Trigonal Li4AgCl5 from first principles

The starting structure is that of LiCl (Fm-3m), with 1/5 of the Li replaced by Ag in one ordered arrangement.

Method
The geometry is from PBE (VASP, 520 eV cutoff) under symmetry constraints. Single-point runs followed with r2SCAN+D3(BJ) (VASP). Values from the machine-learned potential PET-OMAD-S follow a separate relaxation.

Computing times, on virtual CPUs of a shared server
Method | k-points | One run
PBE (VASP) | 8×8×8 | 3.6 min on 2 CPUs
r2SCAN+D3(BJ) (VASP) | 8×8×8 | 18 min on 2 CPUs
PET-OMAD-S | n/a | under 1 s on 1 CPU
One run is the wall time to compute the 10-atom cell from scratch, at fixed geometry with those k-points, plus any analysis of its bands, orbitals and charges, which differs between methods.

Structure
data_Li4AgCl5
_symmetry_space_group_name_H-M 'R-3m'
_symmetry_Int_Tables_number 166
_cell_length_a 3.691
_cell_length_b 3.691
_cell_length_c 46.066
_cell_angle_alpha 90
_cell_angle_beta 90
_cell_angle_gamma 120
loop_
_atom_site_label
_atom_site_fract_x
_atom_site_fract_y
_atom_site_fract_z
Li1 0 0 0.1987
Li2 0 0 0.4039
Cl1 0 0 0.1026
Cl2 0 0 0.2944
Cl3 0 0 0.5
Ag1 0 0 0

Li has 6 Cl at 2.58 to 2.59 Å; Ag has 6 Cl at 2.79 Å.

Properties
Property | PBE | PET-OMAD-S | r2SCAN+D3(BJ)
Band gap (eV) | 3.20 | n/a | 3.75
Formation energy (eV/atom) | −1.552 | −1.574 | n/a
Volume per atom (Å³) | 18.11 | 17.10 | n/a
Bulk modulus (GPa) | n/a | 36 | n/a
Harmonic-mean electron mass (m_e) | 0.717 | n/a | 0.777
Harmonic-mean hole mass (m_e) | 2.87 | n/a | 3.05
Highest TO phonon at Γ (cm⁻¹) | 377 | 395 | n/a

In PBE the gap is indirect; the valence edge is mainly Ag d and Cl p; the conduction edge is mainly Ag s and Cl s.

Stability
At 0 K, PBE finds no imaginary vibration at the zone centre.